Relaxed structures: GdIr3Pt2

In GdIr3Pt2, a fraction x of the Ir atoms was replaced by Co. Every composition used one cell of 12 atoms with 6 of these sites, and the atoms and the lattice relaxed.

GdIr3Pt2 (Cmmm), spin-polarized, relaxed in PBEsol:
{"group": "Cmmm", "cell": {"a": 5.247, "b": 9.085, "c": 4.344}, "sites": [["Gd", "2a", 0, 0, 0], ["Ir", "2c", 0, 0.5, 0.5], ["Ir", "4f", 0.25, 0.25, 0.5], ["Pt", "4i", 0, 0.3334, 0]]}

GdIr3Pt2 (Cmmm), spin-polarized, relaxed in r2SCAN:
{"group": "Cmmm", "cell": {"a": 5.275, "b": 9.133, "c": 4.368}, "sites": [["Gd", "2a", 0, 0, 0], ["Ir", "2c", 0, 0.5, 0.5], ["Ir", "4f", 0.25, 0.25, 0.5], ["Pt", "4i", 0, 0.3334, 0]]}

GdIr3Pt2 (Cmmm), spin-polarized, relaxed in HSE06:
{"group": "Cmmm", "cell": {"a": 5.254, "b": 9.093, "c": 4.366}, "sites": [["Gd", "2a", 0, 0, 0], ["Ir", "2c", 0, 0.5, 0.5], ["Ir", "4f", 0.25, 0.25, 0.5], ["Pt", "4i", 0, 0.3334, 0]]}

GdIr3Pt2 (Cmmm), spin-polarized, relaxed in HISS:
{"group": "Cmmm", "cell": {"a": 5.229, "b": 9.047, "c": 4.375}, "sites": [["Gd", "2a", 0, 0, 0], ["Ir", "2c", 0, 0.5, 0.5], ["Ir", "4f", 0.25, 0.25, 0.5], ["Pt", "4i", 0, 0.3334, 0]]}

GdCo2IrPt2 (Imma), spin-polarized, relaxed in r2SCAN (doubtful):
{"group": "Imma", "cell": {"a": 8.718, "b": 8.846, "c": 5.182}, "sites": [["Co", "4a", 0, 0, 0], ["Co", "4e", 0, 0.25, 0.2585], ["Gd", "4d", 0.25, 0.25, 0.75], ["Ir", "4b", 0, 0, 0.5], ["Pt", "8g", 0.25, 0.0894, 0.25]]}

GdCo2IrPt2 (Imma), spin-polarized, relaxed in HISS (doubtful):
{"group": "Imma", "cell": {"a": 8.944, "b": 8.951, "c": 5.158}, "sites": [["Co", "4b", 0, 0, 0.5], ["Co", "4e", 0, 0.25, 0.2251], ["Gd", "4d", 0.25, 0.25, 0.75], ["Ir", "4a", 0, 0, 0], ["Pt", "8g", 0.25, 0.0849, 0.25]]}

GdCo3Pt2 (P6/mmm), spin-polarized, relaxed in PBEsol:
{"group": "P6/mmm", "cell": {"a": 5.011, "c": 4.219}, "sites": [["Co", "3g", 0, 0.5, 0.5], ["Gd", "1a", 0, 0, 0], ["Pt", "2c", "1/3", "2/3", 0]]}

GdCo3Pt2 (started in P6/mmm), spin-polarized, relaxed in r2SCAN:
{"group": "Cmmm", "cell": {"a": 5.089, "b": 8.823, "c": 4.274}, "sites": [["Co", "2c", 0, 0.5, 0.5], ["Co", "4f", 0.25, 0.25, 0.5], ["Gd", "2a", 0, 0, 0], ["Pt", "4i", 0, 0.3334, 0]]}
